Relaxed structures: Mg2OS

In Mg2OS, one S atom in 8 was replaced by P, As or Po. All runs used one cell of 32 atoms, in which the atoms and the lattice relaxed.

Mg2OS (Pmmn), relaxed in HSE06:
{"group": "Pmmn", "origin": 2, "cell": {"a": 3.526, "b": 3.989, "c": 7.852}, "sites": [["Mg", "2a", 0.25, 0.25, 0.8404], ["Mg", "2b", 0.25, 0.75, 0.5577], ["O", "2a", 0.25, 0.25, 0.5815], ["S", "2a", 0.25, 0.25, 0.1635]]}

Mg2OS (Pmmn), relaxed in r2SCAN+D3(BJ)-ATM:
{"group": "Pmmn", "origin": 2, "cell": {"a": 3.505, "b": 3.983, "c": 7.839}, "sites": [["Mg", "2a", 0.25, 0.25, 0.8408], ["Mg", "2b", 0.25, 0.75, 0.5586], ["O", "2a", 0.25, 0.25, 0.5819], ["S", "2a", 0.25, 0.25, 0.1639]]}

P substituting for S in Mg2OS (Pmmn), 1 in 8, spin-polarized, relaxed in HSE06:
{"group": "Fmm2", "cell": {"a": 8.057, "b": 13.946, "c": 15.821}, "sites": [["Mg", "4a", 0, 0, 0.081], ["Mg", "4a", 0, 0, 0.5812], ["Mg", "8b", 0.25, 0.25, 0.2196], ["Mg", "8c", 0, 0.1245, 0.2791], ["Mg", "8c", 0, 0.1253, 0.777], ["Mg", "8c", 0, 0.2492, 0.581], ["Mg", "8d", 0.2493, 0, 0.2207], ["Mg", "16e", 0.2438, 0.1236, 0.9195], ["O", "4a", 0, 0, 0.2088], ["O", "4a", 0, 0, 0.7087], ["O", "8c", 0, 0.25, 0.2094], ["O", "16e", 0.2479, 0.1257, 0.7904], ["P", "4a", 0, 0, 0.4213], ["S", "4a", 0, 0, 0.9184], ["S", "8c", 0, 0.2441, 0.4194], ["S", "16e", 0.2464, 0.1259, 0.0821]]}

P substituting for S in Mg2OS (Pmmn), 1 in 8, spin-polarized, relaxed in PBEsol:
{"group": "Fmm2", "cell": {"a": 8.086, "b": 13.897, "c": 15.802}, "sites": [["Mg", "4a", 0, 0, 0.4197], ["Mg", "4a", 0, 0, 0.9197], ["Mg", "8b", 0.25, 0.25, 0.2808], ["Mg", "8c", 0, 0.1243, 0.7204], ["Mg", "8c", 0, 0.1253, 0.2216], ["Mg", "8c", 0, 0.249, 0.4194], ["Mg", "8d", 0.2495, 0, 0.7801], ["Mg", "16e", 0.2465, 0.1231, 0.0799], ["O", "4a", 0, 0, 0.2915], ["O", "4a", 0, 0, 0.7916], ["O", "8c", 0, 0.2499, 0.7908], ["O", "16e", 0.2481, 0.1256, 0.2093], ["P", "4a", 0, 0, 0.5796], ["S", "4a", 0, 0, 0.0817], ["S", "8c", 0, 0.2456, 0.5806], ["S", "16e", 0.2469, 0.1258, 0.918]]}

P substituting for S in Mg2OS (Pmmn), 1 in 8, spin-polarized, relaxed in r2SCAN:
{"group": "Fmm2", "cell": {"a": 8.065, "b": 13.952, "c": 15.855}, "sites": [["Mg", "4a", 0, 0, 0.4189], ["Mg", "4a", 0, 0, 0.919], ["Mg", "8b", 0.25, 0.25, 0.2805], ["Mg", "8c", 0, 0.1245, 0.7207], ["Mg", "8c", 0, 0.1253, 0.2224], ["Mg", "8c", 0, 0.2492, 0.419], ["Mg", "8d", 0.2494, 0, 0.7797], ["Mg", "16e", 0.2449, 0.1234, 0.0805], ["O", "4a", 0, 0, 0.2914], ["O", "4a", 0, 0, 0.7913], ["O", "8c", 0, 0.25, 0.7907], ["O", "16e", 0.248, 0.1256, 0.2095], ["P", "4a", 0, 0, 0.5791], ["S", "4a", 0, 0, 0.0817], ["S", "8c", 0, 0.2449, 0.5808], ["S", "16e", 0.2467, 0.1258, 0.9178]]}

P substituting for S in Mg2OS (Pmmn), 1 in 8, spin-polarized, relaxed in r2SCAN+D3(BJ)-ATM:
{"group": "Fmm2", "cell": {"a": 8.039, "b": 13.865, "c": 15.786}, "sites": [["Mg", "4a", 0, 0, 0.4192], ["Mg", "4a", 0, 0, 0.9191], ["Mg", "8b", 0.25, 0.25, 0.2808], ["Mg", "8c", 0, 0.1246, 0.7203], ["Mg", "8c", 0, 0.1253, 0.2224], ["Mg", "8c", 0, 0.2494, 0.4193], ["Mg", "8d", 0.2493, 0, 0.7798], ["Mg", "16e", 0.2449, 0.1234, 0.0802], ["O", "4a", 0, 0, 0.2914], ["O", "4a", 0, 0, 0.7912], ["O", "8c", 0, 0.25, 0.7908], ["O", "16e", 0.248, 0.1256, 0.2094], ["P", "4a", 0, 0, 0.5795], ["S", "4a", 0, 0, 0.0815], ["S", "8c", 0, 0.2451, 0.5806], ["S", "16e", 0.247, 0.1257, 0.9179]]}

As substituting for S in Mg2OS (Pmmn), 1 in 8, spin-polarized, relaxed in HSE06:
{"group": "Fmm2", "cell": {"a": 8.068, "b": 13.995, "c": 15.869}, "sites": [["As", "4a", 0, 0, 0.4216], ["Mg", "4a", 0, 0, 0.0815], ["Mg", "4a", 0, 0, 0.5836], ["Mg", "8b", 0.25, 0.25, 0.2189], ["Mg", "8c", 0, 0.1254, 0.2784], ["Mg", "8c", 0, 0.1258, 0.7759], ["Mg", "8c", 0, 0.2492, 0.5809], ["Mg", "8d", 0.2487, 0, 0.222], ["Mg", "16e", 0.2396, 0.125, 0.9192], ["O", "4a", 0, 0, 0.2091], ["O", "4a", 0, 0, 0.7096], ["O", "8c", 0, 0.2499, 0.7091], ["O", "16e", 0.2474, 0.1263, 0.7901], ["S", "4a", 0, 0, 0.9186], ["S", "8c", 0, 0.2444, 0.4195], ["S", "16e", 0.246, 0.1261, 0.0823]]}

As substituting for S in Mg2OS (Pmmn), 1 in 8, spin-polarized, relaxed in PBEsol:
{"group": "Fmm2", "cell": {"a": 8.099, "b": 13.948, "c": 15.837}, "sites": [["As", "4a", 0, 0, 0.5791], ["Mg", "4a", 0, 0, 0.4173], ["Mg", "4a", 0, 0, 0.9195], ["Mg", "8b", 0.25, 0.25, 0.2815], ["Mg", "8c", 0, 0.1251, 0.7212], ["Mg", "8c", 0, 0.1257, 0.2226], ["Mg", "8c", 0, 0.2489, 0.4194], ["Mg", "8d", 0.2489, 0, 0.779], ["Mg", "16e", 0.2419, 0.1245, 0.0801], ["O", "4a", 0, 0, 0.2906], ["O", "4a", 0, 0, 0.7917], ["O", "8c", 0, 0.25, 0.791], ["O", "16e", 0.2477, 0.1263, 0.2096], ["S", "4a", 0, 0, 0.0818], ["S", "8c", 0, 0.2452, 0.5806], ["S", "16e", 0.2462, 0.126, 0.9176]]}

As substituting for S in Mg2OS (Pmmn), 1 in 8, spin-polarized, relaxed in r2SCAN:
{"group": "Fmm2", "cell": {"a": 8.075, "b": 14.0, "c": 15.898}, "sites": [["As", "4a", 0, 0, 0.5787], ["Mg", "4a", 0, 0, 0.4167], ["Mg", "4a", 0, 0, 0.9188], ["Mg", "8b", 0.25, 0.25, 0.2812], ["Mg", "8c", 0, 0.1252, 0.7214], ["Mg", "8c", 0, 0.1257, 0.2234], ["Mg", "8c", 0, 0.2492, 0.419], ["Mg", "8d", 0.2488, 0, 0.7785], ["Mg", "16e", 0.2408, 0.1247, 0.0807], ["O", "4a", 0, 0, 0.2905], ["O", "4a", 0, 0, 0.7913], ["O", "8c", 0, 0.25, 0.7909], ["O", "16e", 0.2476, 0.1263, 0.2098], ["S", "4a", 0, 0, 0.0817], ["S", "8c", 0, 0.2451, 0.5808], ["S", "16e", 0.2462, 0.126, 0.9174]]}

As substituting for S in Mg2OS (Pmmn), 1 in 8, spin-polarized, relaxed in r2SCAN+D3(BJ)-ATM:
{"group": "Fmm2", "cell": {"a": 8.05, "b": 13.921, "c": 15.827}, "sites": [["As", "4a", 0, 0, 0.5789], ["Mg", "4a", 0, 0, 0.4169], ["Mg", "4a", 0, 0, 0.9191], ["Mg", "8b", 0.25, 0.25, 0.2815], ["Mg", "8c", 0, 0.1252, 0.7211], ["Mg", "8c", 0, 0.1257, 0.2232], ["Mg", "8c", 0, 0.2492, 0.4193], ["Mg", "8d", 0.2487, 0, 0.7785], ["Mg", "16e", 0.2409, 0.1247, 0.0804], ["O", "4a", 0, 0, 0.2904], ["O", "4a", 0, 0, 0.7915], ["O", "8c", 0, 0.2499, 0.791], ["O", "16e", 0.2477, 0.1263, 0.2097], ["S", "4a", 0, 0, 0.0818], ["S", "8c", 0, 0.245, 0.5808], ["S", "16e", 0.2465, 0.1259, 0.9175]]}

Po substituting for S in Mg2OS (Pmmn), 1 in 8, relaxed in HSE06:
{"group": "Fmm2", "cell": {"a": 8.026, "b": 14.426, "c": 15.937}, "sites": [["Mg", "4a", 0, 0, 0.4086], ["Mg", "4a", 0, 0, 0.9182], ["Mg", "8b", 0.25, 0.25, 0.2827], ["Mg", "8c", 0, 0.1276, 0.2266], ["Mg", "8c", 0, 0.1296, 0.7254], ["Mg", "8c", 0, 0.2493, 0.4207], ["Mg", "8d", 0.2473, 0, 0.7706], ["Mg", "16e", 0.2316, 0.1307, 0.0811], ["O", "4a", 0, 0, 0.2856], ["O", "4a", 0, 0, 0.79], ["O", "8c", 0, 0.2495, 0.2922], ["O", "16e", 0.2477, 0.1282, 0.2111], ["Po", "4a", 0, 0, 0.5803], ["S", "4a", 0, 0, 0.0805], ["S", "8c", 0, 0.2491, 0.0818], ["S", "16e", 0.2479, 0.1265, 0.917]]}

Po substituting for S in Mg2OS (Pmmn), 1 in 8, relaxed in PBEsol:
{"group": "Fmm2", "cell": {"a": 8.058, "b": 14.39, "c": 15.905}, "sites": [["Mg", "4a", 0, 0, 0.0809], ["Mg", "4a", 0, 0, 0.5911], ["Mg", "8b", 0.25, 0.25, 0.217], ["Mg", "8c", 0, 0.1274, 0.7745], ["Mg", "8c", 0, 0.1297, 0.2747], ["Mg", "8c", 0, 0.249, 0.5788], ["Mg", "8d", 0.2474, 0, 0.2283], ["Mg", "16e", 0.2319, 0.1309, 0.9195], ["O", "4a", 0, 0, 0.2097], ["O", "4a", 0, 0, 0.7146], ["O", "8c", 0, 0.2492, 0.7075], ["O", "16e", 0.2479, 0.1283, 0.7892], ["Po", "4a", 0, 0, 0.4195], ["S", "4a", 0, 0, 0.9189], ["S", "8c", 0, 0.2494, 0.9179], ["S", "16e", 0.2478, 0.1263, 0.0832]]}

Po substituting for S in Mg2OS (Pmmn), 1 in 8, relaxed in r2SCAN:
{"group": "Fmm2", "cell": {"a": 8.038, "b": 14.427, "c": 15.978}, "sites": [["Mg", "4a", 0, 0, 0.4088], ["Mg", "4a", 0, 0, 0.9184], ["Mg", "8b", 0.25, 0.25, 0.2827], ["Mg", "8c", 0, 0.1274, 0.226], ["Mg", "8c", 0, 0.1295, 0.7253], ["Mg", "8c", 0, 0.2493, 0.4205], ["Mg", "8d", 0.2474, 0, 0.7714], ["Mg", "16e", 0.232, 0.1307, 0.0811], ["O", "4a", 0, 0, 0.2858], ["O", "4a", 0, 0, 0.7903], ["O", "8c", 0, 0.2495, 0.2921], ["O", "16e", 0.2478, 0.1282, 0.211], ["Po", "4a", 0, 0, 0.5805], ["S", "4a", 0, 0, 0.0808], ["S", "8c", 0, 0.2488, 0.082], ["S", "16e", 0.248, 0.1264, 0.9168]]}

Po substituting for S in Mg2OS (Pmmn), 1 in 8, relaxed in r2SCAN+D3(BJ)-ATM:
{"group": "Fmm2", "cell": {"a": 8.014, "b": 14.339, "c": 15.899}, "sites": [["Mg", "4a", 0, 0, 0.4091], ["Mg", "4a", 0, 0, 0.9189], ["Mg", "8b", 0.25, 0.25, 0.2826], ["Mg", "8c", 0, 0.1272, 0.2253], ["Mg", "8c", 0, 0.1294, 0.7253], ["Mg", "8c", 0, 0.2493, 0.4205], ["Mg", "8d", 0.2476, 0, 0.7722], ["Mg", "16e", 0.2324, 0.1308, 0.0808], ["O", "4a", 0, 0, 0.2858], ["O", "4a", 0, 0, 0.7905], ["O", "8c", 0, 0.2493, 0.2921], ["O", "16e", 0.2479, 0.1282, 0.2109], ["Po", "4a", 0, 0, 0.5806], ["S", "4a", 0, 0, 0.081], ["S", "8c", 0, 0.2492, 0.0818], ["S", "16e", 0.2479, 0.1262, 0.9168]]}
